Relaxed structures: GaTaO4

Biaxial strain was applied to GaTaO4 in the (010) plane. Positive strain is tensile. Indices refer to the conventional cell of the ordered crystal (Cmc21). The atoms and the rest of the lattice relaxed, so that the only stress is the imposed one.

GaTaO4 (Cmc21), -2% biaxial strain in the (010) plane, relaxed in PBE (VASP):
{"group": "Cmc2_1", "cell": {"a": 3.653, "b": 16.463, "c": 5.068}, "sites": [["Ga", "4a", 0, 0.2384, 0.0251], ["O", "4a", 0, 0.1195, 0.8748], ["O", "4a", 0, 0.2712, 0.3942], ["O", "4a", 0, 0.3511, 0.9391], ["O", "4a", 0, 0.4897, 0.5782], ["Ta", "4a", 0, 0.4139, 0.2553]]}

GaTaO4 (Cmc21), -1% biaxial strain in the (010) plane, relaxed in PBE (VASP):
{"group": "Cmc2_1", "cell": {"a": 3.69, "b": 16.304, "c": 5.12}, "sites": [["Ga", "4a", 0, 0.2382, 0.0223], ["O", "4a", 0, 0.1194, 0.872], ["O", "4a", 0, 0.271, 0.3913], ["O", "4a", 0, 0.3519, 0.9417], ["O", "4a", 0, 0.4885, 0.5821], ["Ta", "4a", 0, 0.414, 0.2571]]}

GaTaO4 (Cmc21), +1% biaxial strain in the (010) plane, relaxed in PBE (VASP):
{"group": "Cmc2_1", "cell": {"a": 3.765, "b": 15.995, "c": 5.224}, "sites": [["Ga", "4a", 0, 0.2375, 0.0188], ["O", "4a", 0, 0.1187, 0.8665], ["O", "4a", 0, 0.2709, 0.3872], ["O", "4a", 0, 0.3528, 0.947], ["O", "4a", 0, 0.4863, 0.5874], ["Ta", "4a", 0, 0.4141, 0.2598]]}

GaTaO4 (Cmc21), +2% biaxial strain in the (010) plane, relaxed in PBE (VASP):
{"group": "Cmc2_1", "cell": {"a": 3.802, "b": 15.843, "c": 5.275}, "sites": [["Ga", "4a", 0, 0.237, 0.017], ["O", "4a", 0, 0.1183, 0.864], ["O", "4a", 0, 0.2709, 0.3852], ["O", "4a", 0, 0.3533, 0.9497], ["O", "4a", 0, 0.4852, 0.5896], ["Ta", "4a", 0, 0.4142, 0.261]]}

GaTaO4 (Cmc21), +2% biaxial strain in the (010) plane, other dimensions held, relaxed in PBE (VASP):
{"group": "Cmc2_1", "cell": {"a": 3.802, "b": 16.148, "c": 5.275}, "sites": [["Ga", "4a", 0, 0.2382, 0.015], ["O", "4a", 0, 0.1187, 0.8662], ["O", "4a", 0, 0.2707, 0.3846], ["O", "4a", 0, 0.353, 0.9529], ["O", "4a", 0, 0.4878, 0.5866], ["Ta", "4a", 0, 0.4141, 0.2614]]}
